Relaxed structures: Sr2CuO2Br

In Sr2CuO2Br, every Br atom was replaced by Cl or I. Each began in the structure of Sr2CuO2Br, and the atoms and the lattice relaxed within its symmetry.

Sr2CuO2Br (R-3m), relaxed in r2SCAN (VASP):
{"group": "R-3m", "cell": {"a": 4.05, "c": 28.372}, "sites": [["Br", "3b", 0, 0, 0.5], ["Cu", "3a", 0, 0, 0], ["O", "6c", 0, 0, 0.0635], ["Sr", "6c", 0, 0, 0.2472]]}

Sr2CuO2Br (R-3m), relaxed in optB88-vdW (SIESTA):
{"group": "R-3m", "cell": {"a": 4.015, "c": 28.573}, "sites": [["Br", "3b", 0, 0, 0.5], ["Cu", "3a", 0, 0, 0], ["O", "6c", 0, 0, 0.0638], ["Sr", "6c", 0, 0, 0.2465]]}

Sr2CuO2Cl (R-3m), relaxed in r2SCAN (VASP):
{"group": "R-3m", "cell": {"a": 4.018, "c": 27.533}, "sites": [["Cl", "3b", 0, 0, 0.5], ["Cu", "3a", 0, 0, 0], ["O", "6c", 0, 0, 0.0655], ["Sr", "6c", 0, 0, 0.2439]]}

Sr2CuO2Cl (R-3m), relaxed in LDA (Quantum ESPRESSO):
{"group": "R-3m", "cell": {"a": 3.929, "c": 26.778}, "sites": [["Cl", "3b", 0, 0, 0.5], ["Cu", "3a", 0, 0, 0], ["O", "6c", 0, 0, 0.0662], ["Sr", "6c", 0, 0, 0.243]]}

Sr2CuO2Cl (R-3m), relaxed in optB88-vdW (SIESTA):
{"group": "R-3m", "cell": {"a": 3.984, "c": 27.739}, "sites": [["Cl", "3b", 0, 0, 0.5], ["Cu", "3a", 0, 0, 0], ["O", "6c", 0, 0, 0.0657], ["Sr", "6c", 0, 0, 0.2431]]}

Sr2CuO2I (R-3m), relaxed in r2SCAN (VASP):
{"group": "R-3m", "cell": {"a": 4.108, "c": 29.634}, "sites": [["Cu", "3a", 0, 0, 0], ["I", "3b", 0, 0, 0.5], ["O", "6c", 0, 0, 0.0608], ["Sr", "6c", 0, 0, 0.252]]}

Sr2CuO2I (R-3m), relaxed in LDA (Quantum ESPRESSO):
{"group": "R-3m", "cell": {"a": 4.009, "c": 28.858}, "sites": [["Cu", "3a", 0, 0, 0], ["I", "3b", 0, 0, 0.5], ["O", "6c", 0, 0, 0.0614], ["Sr", "6c", 0, 0, 0.2513]]}

Sr2CuO2I (R-3m), relaxed in optB88-vdW (SIESTA):
{"group": "R-3m", "cell": {"a": 4.07, "c": 29.767}, "sites": [["Cu", "3a", 0, 0, 0], ["I", "3b", 0, 0, 0.5], ["O", "6c", 0, 0, 0.0612], ["Sr", "6c", 0, 0, 0.2512]]}

Sr2CuO2Cl (R-3m), held on the lattice of Sr2CuO2Br, relaxed in r2SCAN (VASP):
{"group": "R-3m", "cell": {"a": 4.049, "c": 28.384}, "sites": [["Cl", "3b", 0, 0, 0.5], ["Cu", "3a", 0, 0, 0], ["O", "6c", 0, 0, 0.064], ["Sr", "6c", 0, 0, 0.245]]}

Sr2CuO2Cl (R-3m), held on the lattice of Sr2CuO2Br, relaxed in PBEsol (VASP):
{"group": "R-3m", "cell": {"a": 4.015, "c": 28.151}, "sites": [["Cl", "3b", 0, 0, 0.5], ["Cu", "3a", 0, 0, 0], ["O", "6c", 0, 0, 0.0642], ["Sr", "6c", 0, 0, 0.2449]]}

Sr2CuO2Cl (R-3m), held on the lattice of Sr2CuO2Br, relaxed in LDA (Quantum ESPRESSO):
{"group": "R-3m", "cell": {"a": 3.957, "c": 27.645}, "sites": [["Cl", "3b", 0, 0, 0.5], ["Cu", "3a", 0, 0, 0], ["O", "6c", 0, 0, 0.0646], ["Sr", "6c", 0, 0, 0.2442]]}

Sr2CuO2Cl (R-3m), held on the lattice of Sr2CuO2Br, relaxed in optB88-vdW (SIESTA):
{"group": "R-3m", "cell": {"a": 4.015, "c": 28.571}, "sites": [["Cl", "3b", 0, 0, 0.5], ["Cu", "3a", 0, 0, 0], ["O", "6c", 0, 0, 0.0643], ["Sr", "6c", 0, 0, 0.2441]]}
